Relaxed structures: MnFeCo3Ni3

Biaxial strain was applied to MnFeCo3Ni3 in the (001) plane. Positive strain is tensile. The atoms and the rest of the lattice relaxed, so that the only stress is the imposed one.

MnFeCo3Ni3 (P-4m2), spin-polarized, relaxed in r2SCAN (VASP):
{"group": "P-4m2", "cell": {"a": 3.506, "c": 7.298}, "sites": [["Co", "1c", 0.5, 0.5, 0.5], ["Co", "2g", 0, 0.5, 0.2547], ["Fe", "1d", 0, 0, 0.5], ["Mn", "1a", 0, 0, 0], ["Ni", "1b", 0.5, 0.5, 0], ["Ni", "2g", 0, 0.5, 0.7467]]}

MnFeCo3Ni3 (P-4m2), -1% biaxial strain in the (001) plane, spin-polarized, relaxed in r2SCAN (VASP):
{"group": "P-4m2", "cell": {"a": 3.471, "c": 7.379}, "sites": [["Co", "1c", 0.5, 0.5, 0.5], ["Co", "2g", 0, 0.5, 0.2545], ["Fe", "1d", 0, 0, 0.5], ["Mn", "1a", 0, 0, 0], ["Ni", "1b", 0.5, 0.5, 0], ["Ni", "2g", 0, 0.5, 0.7468]]}

MnFeCo3Ni3 (P-4m2), -1% biaxial strain in the (001) plane, spin-polarized, relaxed in PBEsol (VASP):
{"group": "P-4m2", "cell": {"a": 3.475, "c": 6.969}, "sites": [["Co", "1c", 0.5, 0.5, 0.5], ["Co", "2g", 0, 0.5, 0.2551], ["Fe", "1d", 0, 0, 0.5], ["Mn", "1a", 0, 0, 0], ["Ni", "1b", 0.5, 0.5, 0], ["Ni", "2g", 0, 0.5, 0.7491]]}

MnFeCo3Ni3 (P-4m2), -2% biaxial strain in the (001) plane, spin-polarized, relaxed in r2SCAN (VASP):
{"group": "P-4m2", "cell": {"a": 3.436, "c": 7.457}, "sites": [["Co", "1c", 0.5, 0.5, 0.5], ["Co", "2g", 0, 0.5, 0.2544], ["Fe", "1d", 0, 0, 0.5], ["Mn", "1a", 0, 0, 0], ["Ni", "1b", 0.5, 0.5, 0], ["Ni", "2g", 0, 0.5, 0.7468]]}

MnFeCo3Ni3 (P-4m2), -2% biaxial strain in the (001) plane, spin-polarized, relaxed in PBEsol (VASP):
{"group": "P-4m2", "cell": {"a": 3.44, "c": 7.055}, "sites": [["Co", "1c", 0.5, 0.5, 0.5], ["Co", "2g", 0, 0.5, 0.2549], ["Fe", "1d", 0, 0, 0.5], ["Mn", "1a", 0, 0, 0], ["Ni", "1b", 0.5, 0.5, 0], ["Ni", "2g", 0, 0.5, 0.7491]]}

MnFeCo3Ni3 (P-4m2), -3% biaxial strain in the (001) plane, spin-polarized, relaxed in r2SCAN (VASP):
{"group": "P-4m2", "cell": {"a": 3.401, "c": 7.53}, "sites": [["Co", "1c", 0.5, 0.5, 0.5], ["Co", "2g", 0, 0.5, 0.2543], ["Fe", "1d", 0, 0, 0.5], ["Mn", "1a", 0, 0, 0], ["Ni", "1b", 0.5, 0.5, 0], ["Ni", "2g", 0, 0.5, 0.747]]}

MnFeCo3Ni3 (P-4m2), -3% biaxial strain in the (001) plane, spin-polarized, relaxed in PBEsol (VASP):
{"group": "P-4m2", "cell": {"a": 3.405, "c": 7.14}, "sites": [["Co", "1c", 0.5, 0.5, 0.5], ["Co", "2g", 0, 0.5, 0.2547], ["Fe", "1d", 0, 0, 0.5], ["Mn", "1a", 0, 0, 0], ["Ni", "1b", 0.5, 0.5, 0], ["Ni", "2g", 0, 0.5, 0.749]]}

MnFeCo3Ni3 (P-4m2), -3% biaxial strain in the (001) plane, other dimensions held, spin-polarized, relaxed in r2SCAN (VASP):
{"group": "P-4m2", "cell": {"a": 3.401, "c": 7.297}, "sites": [["Co", "1c", 0.5, 0.5, 0.5], ["Co", "2g", 0, 0.5, 0.2543], ["Fe", "1d", 0, 0, 0.5], ["Mn", "1a", 0, 0, 0], ["Ni", "1b", 0.5, 0.5, 0], ["Ni", "2g", 0, 0.5, 0.7472]]}

MnFeCo3Ni3 (P-4m2), -3% biaxial strain in the (001) plane, other dimensions held, spin-polarized, relaxed in PBEsol (VASP):
{"group": "P-4m2", "cell": {"a": 3.405, "c": 6.883}, "sites": [["Co", "1c", 0.5, 0.5, 0.5], ["Co", "2g", 0, 0.5, 0.2527], ["Fe", "1d", 0, 0, 0.5], ["Mn", "1a", 0, 0, 0], ["Ni", "1b", 0.5, 0.5, 0], ["Ni", "2g", 0, 0.5, 0.7504]]}
